Relaxed structures: LaCuO2

The amount of Eu in LaCuO2 was varied, by putting it in place of one La atom in cells of 64, 32 and 16 atoms. In each cell the atoms and the lattice relaxed.

LaCuO2 (R-3m), relaxed in PBEsol+U (VASP):
{"group": "R-3m", "cell": {"a": 3.819, "c": 16.805}, "sites": [["Cu", "3b", 0, 0, 0.5], ["La", "3a", 0, 0, 0], ["O", "6c", 0, 0, 0.3932]]}

LaCuO2 (R-3m), relaxed in HISS (our DFT code):
{"group": "R-3m", "cell": {"a": 3.828, "c": 17.054}, "sites": [["Cu", "3b", 0, 0, 0.5], ["La", "3a", 0, 0, 0], ["O", "6c", 0, 0, 0.3942]]}

Eu substituting for La in LaCuO2 (R-3m), 6.25% Eu, spin-polarized, relaxed in PBEsol (our DFT code):
{"group": "R-3m", "cell": {"a": 15.255, "c": 16.755}, "sites": [["Cu", "3b", 0, 0, 0.5], ["Cu", "9d", 0, 0.5, 0.5], ["Cu", "18g", 0, 0.2504, 0.5], ["Cu", "18h", 0.0814, 0.1628, 0.1661], ["Eu", "3a", 0, 0, 0], ["La", "9e", 0, 0.5, 0], ["La", "18f", 0, 0.2482, 0], ["La", "18h", 0.0835, 0.167, 0.6666], ["O", "6c", 0, 0, 0.3933], ["O", "18h", 0.0005, 0.5003, 0.6067], ["O", "18h", 0.0814, 0.1629, 0.0596], ["O", "18h", "1/12", 0.1667, 0.2729], ["O", "36i", 0.0004, 0.2507, 0.6067]]}

Eu substituting for La in LaCuO2 (R-3m), 6.25% Eu, spin-polarized, relaxed in r2SCAN (our DFT code):
{"group": "R-3m", "cell": {"a": 15.367, "c": 16.888}, "sites": [["Cu", "3b", 0, 0, 0.5], ["Cu", "9d", 0, 0.5, 0.5], ["Cu", "18g", 0, 0.2504, 0.5], ["Cu", "18h", 0.0813, 0.1626, 0.1661], ["Eu", "3a", 0, 0, 0], ["La", "9e", 0, 0.5, 0], ["La", "18f", 0, 0.2482, 0], ["La", "18h", 0.0835, 0.167, 0.6666], ["O", "6c", 0, 0, 0.3938], ["O", "18h", 0.0006, 0.5003, 0.6062], ["O", "18h", 0.0811, 0.1622, 0.06], ["O", "18h", 0.0833, 0.1666, 0.2724], ["O", "36i", 0.0005, 0.2507, 0.6062]]}

Eu substituting for La in LaCuO2 (R-3m), 6.25% Eu, spin-polarized, relaxed in HISS (our DFT code):
{"group": "R-3m", "cell": {"a": 15.263, "c": 17.036}, "sites": [["Cu", "3b", 0, 0, 0.5], ["Cu", "9d", 0, 0.5, 0.5], ["Cu", "18g", 0, 0.2507, 0.5], ["Cu", "18h", 0.0814, 0.1629, 0.1662], ["Eu", "3a", 0, 0, 0], ["La", "9e", 0, 0.5, 0], ["La", "18f", 0, 0.248, 0], ["La", "18h", 0.0835, 0.167, 0.6667], ["O", "6c", 0, 0, 0.3942], ["O", "18h", 0.0009, 0.5005, 0.6059], ["O", "18h", 0.0802, 0.1604, 0.0602], ["O", "18h", 0.0833, 0.1667, 0.2721], ["O", "36i", 0.0007, 0.251, 0.6058]]}

Eu substituting for La in LaCuO2 (R-3m), 6.25% Eu, spin-polarized, relaxed in HSE06 (our DFT code):
{"group": "R-3m", "cell": {"a": 15.291, "c": 17.029}, "sites": [["Cu", "3b", 0, 0, 0.5], ["Cu", "9d", 0, 0.5, 0.5], ["Cu", "18g", 0, 0.2506, 0.5], ["Cu", "18h", 0.0814, 0.1629, 0.1662], ["Eu", "3a", 0, 0, 0], ["La", "9e", 0, 0.5, 0], ["La", "18f", 0, 0.2481, 0], ["La", "18h", 0.0835, 0.167, 0.6667], ["O", "6c", 0, 0, 0.3939], ["O", "18h", 0.0009, 0.5004, 0.6062], ["O", "18h", 0.0803, 0.1607, 0.0599], ["O", "18h", 0.0833, 0.1667, 0.2724], ["O", "36i", 0.0007, 0.2509, 0.6061]]}

Eu substituting for La in LaCuO2 (R-3m), 12.5% Eu, spin-polarized, relaxed in PBEsol (our DFT code):
{"group": "R-3m", "cell": {"a": 7.608, "c": 33.507}, "sites": [["Cu", "6c", 0, 0, 0.2501], ["Cu", "18h", 0.009, 0.5045, 0.7496], ["Eu", "3a", 0, 0, 0], ["La", "3b", 0, 0, 0.5], ["La", "9d", 0, 0.5, 0.5], ["La", "9e", 0, 0.5, 0], ["O", "6c", 0, 0, 0.1967], ["O", "6c", 0, 0, 0.3034], ["O", "18h", 0.0001, 0.5, 0.197], ["O", "18h", 0.0059, 0.503, 0.6964]]}

Eu substituting for La in LaCuO2 (R-3m), 12.5% Eu, spin-polarized, relaxed in r2SCAN (our DFT code):
{"group": "R-3m", "cell": {"a": 7.662, "c": 33.773}, "sites": [["Cu", "6c", 0, 0, 0.2501], ["Cu", "18h", 0.0079, 0.504, 0.7495], ["Eu", "3a", 0, 0, 0], ["La", "3b", 0, 0, 0.5], ["La", "9d", 0, 0.5, 0.5], ["La", "9e", 0, 0.5, 0], ["O", "6c", 0, 0, 0.197], ["O", "6c", 0, 0, 0.3032], ["O", "18h", 0, 0.5, 0.1973], ["O", "18h", 0.0069, 0.5034, 0.6965]]}

Eu substituting for La in LaCuO2 (R-3m), 12.5% Eu, spin-polarized, relaxed in HISS (our DFT code):
{"group": "R-3m", "cell": {"a": 7.608, "c": 34.061}, "sites": [["Cu", "6c", 0, 0, 0.2503], ["Cu", "18h", 0.0064, 0.5032, 0.7495], ["Eu", "3a", 0, 0, 0], ["La", "3b", 0, 0, 0.5], ["La", "9d", 0, 0.5, 0.5], ["La", "9e", 0, 0.5, 0], ["O", "6c", 0, 0, 0.1974], ["O", "6c", 0, 0, 0.3032], ["O", "18h", 0.0001, 0.5001, 0.8025], ["O", "18h", 0.0099, 0.505, 0.6966]]}

Eu substituting for La in LaCuO2 (R-3m), 12.5% Eu, spin-polarized, relaxed in HSE06 (our DFT code):
{"group": "R-3m", "cell": {"a": 7.623, "c": 34.045}, "sites": [["Cu", "6c", 0, 0, 0.2502], ["Cu", "18h", 0.0067, 0.5033, 0.7495], ["Eu", "3a", 0, 0, 0], ["La", "3b", 0, 0, 0.5], ["La", "9d", 0, 0.5, 0.5], ["La", "9e", 0, 0.5, 0], ["O", "6c", 0, 0, 0.1972], ["O", "6c", 0, 0, 0.3034], ["O", "18h", 0.0001, 0.5, 0.8027], ["O", "18h", 0.0094, 0.5047, 0.6964]]}

Eu substituting for La in LaCuO2 (R-3m), 25% Eu, spin-polarized, relaxed in PBEsol (our DFT code):
{"group": "R-3m", "cell": {"a": 7.567, "c": 16.754}, "sites": [["Cu", "3b", 0, 0, 0.5], ["Cu", "9d", 0, 0.5, 0.5], ["Eu", "3a", 0, 0, 0], ["La", "9e", 0, 0.5, 0], ["O", "6c", 0, 0, 0.3934], ["O", "18h", 0.006, 0.503, 0.6065]]}

Eu substituting for La in LaCuO2 (R-3m), 25% Eu, spin-polarized, relaxed in r2SCAN (our DFT code):
{"group": "R-3m", "cell": {"a": 7.619, "c": 16.881}, "sites": [["Cu", "3b", 0, 0, 0.5], ["Cu", "9d", 0, 0.5, 0.5], ["Eu", "3a", 0, 0, 0], ["La", "9e", 0, 0.5, 0], ["O", "6c", 0, 0, 0.3938], ["O", "18h", 0.007, 0.5035, 0.6061]]}

Eu substituting for La in LaCuO2 (R-3m), 25% Eu, spin-polarized, relaxed in HISS (our DFT code):
{"group": "R-3m", "cell": {"a": 7.558, "c": 17.022}, "sites": [["Cu", "3b", 0, 0, 0.5], ["Cu", "9d", 0, 0.5, 0.5], ["Eu", "3a", 0, 0, 0], ["La", "9e", 0, 0.5, 0], ["O", "6c", 0, 0, 0.3941], ["O", "18h", 0.0099, 0.505, 0.6061]]}

Eu substituting for La in LaCuO2 (R-3m), 25% Eu, spin-polarized, relaxed in HSE06 (our DFT code):
{"group": "R-3m", "cell": {"a": 7.574, "c": 17.013}, "sites": [["Cu", "3b", 0, 0, 0.5], ["Cu", "9d", 0, 0.5, 0.5], ["Eu", "3a", 0, 0, 0], ["La", "9e", 0, 0.5, 0], ["O", "6c", 0, 0, 0.3938], ["O", "18h", 0.0095, 0.5047, 0.6064]]}
